Relaxed structures: Fe2Co2PtNi

Films of Fe2Co2PtNi with (110) faces were cut to different thicknesses. Each has the bulk's composition, and bare surfaces. Indices refer to the conventional cell of the ordered crystal (P4/mmm). The in-plane lattice was held at the bulk's, and all atoms relaxed.

The (110) surface of Fe2Co2PtNi (P4/mmm), 4.1 Å film, spin-polarized, relaxed in PBE (Quantum ESPRESSO):
12
Lattice="8.7997 0 0 0 4.0771 0 0 0 15.0401" pbc="T T F"
Pt 0 2.039 6.388
Fe 2.961 2.039 6.395
Fe 5.838 2.039 6.395
Co 1.653 0 6.718
Ni 4.4 0 6.687
Co 7.146 0 6.718
Co 1.653 2.039 8.322
Co 7.146 2.039 8.322
Ni 4.4 2.039 8.353
Fe 2.961 0 8.646
Fe 5.838 0 8.646
Pt 0 0 8.652

The (110) surface of Fe2Co2PtNi (P4/mmm), 6.1 Å film, spin-polarized, relaxed in PBE (Quantum ESPRESSO):
18
Lattice="8.7997 0 0 0 4.0771 0 0 0 17.0802" pbc="T T F"
Fe 2.975 2.039 6.46
Fe 5.825 2.039 6.46
Co 1.644 0 6.575
Ni 4.4 0 6.597
Co 7.156 0 6.575
Pt 0 2.039 6.572
Pt 0 0 8.54
Fe 2.969 0 8.54
Fe 5.831 0 8.54
Co 1.749 2.039 8.54
Ni 4.4 2.039 8.54
Co 7.051 2.039 8.54
Co 1.644 0 10.505
Ni 4.4 0 10.483
Co 7.156 0 10.505
Pt 0 2.039 10.509
Fe 2.975 2.039 10.62
Fe 5.825 2.039 10.62

The (110) surface of Fe2Co2PtNi (P4/mmm), 8.2 Å film, spin-polarized, relaxed in PBE (Quantum ESPRESSO):
24
Lattice="8.7997 0 0 0 4.0771 0 0 0 19.1203" pbc="T T F"
Fe 2.947 2.039 6.347
Fe 5.852 2.039 6.347
Pt 0 2.039 6.55
Ni 4.4 0 6.608
Co 1.664 0 6.678
Co 7.136 0 6.678
Ni 4.4 2.039 8.322
Co 1.759 2.039 8.42
Co 7.04 2.039 8.42
Pt 0 0 8.626
Fe 3.017 0 8.62
Fe 5.783 0 8.62
Pt 0 2.039 10.495
Fe 3.017 2.039 10.5
Fe 5.783 2.039 10.5
Co 1.759 0 10.701
Co 7.04 0 10.701
Ni 4.4 0 10.799
Co 1.664 2.039 12.443
Co 7.136 2.039 12.443
Ni 4.4 2.039 12.512
Pt 0 0 12.57
Fe 2.947 0 12.774
Fe 5.852 0 12.774
